Crystal record: Pb5S3SeTe (R3m)

The starting structure is that of PbS (Fm-3m), with 1/5 of the S replaced by Se and 1/5 of the S replaced by Te in one ordered arrangement.

How was it computed?
The DFT code relaxed the cell in PBEsol, with the DFT code's soft PAW datasets, plane waves to 420 eV, Gaussian smearing of 0.02 eV. That geometry also served for the hybrid HSEsol and r2SCAN. A copy was also relaxed with the machine-learned potential MACE-MPA-0.

Computing times, on virtual CPUs of a shared Intel Xeon (Granite Rapids) server
Method | k-points | One run
PBEsol | 7×7×7 | 93 s on 4 CPUs
r2SCAN | 7×7×7 | 3.1 min on 1 CPU
HSEsol | 4×4×4 | 7.7 min on 2 CPUs
MACE-MPA-0 | n/a | under 1 s on 1 CPU
One run is the wall time to compute the 10-atom cell from scratch, at fixed geometry with those k-points, plus any analysis of its bands, orbitals and charges, which differs between methods.

Spin-orbit coupling is left out of the properties listed below, though the crystal holds Pb and Te. The formation energy's elemental references include the S8 molecule.

What does the calculation predict?
Property | Method and value
Band gap (eV) | PBEsol gives 0.28, HSEsol gives 0.66, r2SCAN gives 0.61
Formation energy (eV/atom) | PBEsol gives −0.509, MACE-MPA-0 gives −0.515
Volume per atom (Å³) | PBEsol gives 27.64, MACE-MPA-0 gives 29.38

The PBEsol gap is so narrow that the bands may be crossed or inverted.

What is known of its stability?
At 0 K, MACE-MPA-0 finds a vibration that is very soft or unstable.

Where are the atoms?
The crystal is trigonal (R3m). Its primitive cell in fractional coordinates:
a, b, c = 4.277, 4.277, 17.625 Å; α, β, γ = 90°, 96.97°, 120°
S 0.6016 0.3008 0.9024
S 0.8086 0.9043 0.713
S 0.3947 0.6973 0.092
Se 0.1923 0.0962 0.2885
Te 0.0031 0.5015 0.5046
Pb 0.998 0.999 0.997
Pb 0.2052 0.6026 0.8078
Pb 0.413 0.2065 0.6194
Pb 0.593 0.7965 0.3895
Pb 0.7906 0.3953 0.1859